Relaxed structures: Si2CGe

In Si2CGe, every Si atom was replaced by Sn or Pb. Each began in the structure of Si2CGe, and the atoms and the lattice relaxed within its symmetry.

Si2CGe (P-6m2), unstable to distortion according to a learned potential, relaxed in rev-vdW-DF2 (VASP):
{"group": "P-6m2", "cell": {"a": 3.627, "c": 6.785}, "sites": [["C", "1a", 0, 0, 0], ["Ge", "1f", "2/3", "1/3", 0.5], ["Si", "1d", "1/3", "2/3", 0.5], ["Si", "1e", "2/3", "1/3", 0]]}

Si2CGe (P-6m2), unstable to distortion according to a learned potential, relaxed in LDA (CP2K):
{"group": "P-6m2", "cell": {"a": 3.561, "c": 6.631}, "sites": [["C", "1a", 0, 0, 0], ["Ge", "1f", "2/3", "1/3", 0.5], ["Si", "1d", "1/3", "2/3", 0.5], ["Si", "1e", "2/3", "1/3", 0]]}

Sn2CGe (P-6m2), unstable to distortion according to a learned potential, relaxed in rev-vdW-DF2 (VASP):
{"group": "P-6m2", "cell": {"a": 4.263, "c": 5.974}, "sites": [["C", "1a", 0, 0, 0], ["Ge", "1f", "2/3", "1/3", 0.5], ["Sn", "1d", "1/3", "2/3", 0.5], ["Sn", "1e", "2/3", "1/3", 0]]}

Sn2CGe (P-6m2), unstable to distortion according to a learned potential, relaxed in LDA (CP2K):
{"group": "P-6m2", "cell": {"a": 4.066, "c": 6.125}, "sites": [["C", "1a", 0, 0, 0], ["Ge", "1f", "2/3", "1/3", 0.5], ["Sn", "1d", "1/3", "2/3", 0.5], ["Sn", "1e", "2/3", "1/3", 0]]}

Pb2CGe (P-6m2), unstable to distortion according to a learned potential, relaxed in LDA (CP2K):
{"group": "P-6m2", "cell": {"a": 4.314, "c": 5.883}, "sites": [["C", "1a", 0, 0, 0], ["Ge", "1f", "2/3", "1/3", 0.5], ["Pb", "1d", "1/3", "2/3", 0.5], ["Pb", "1e", "2/3", "1/3", 0]]}
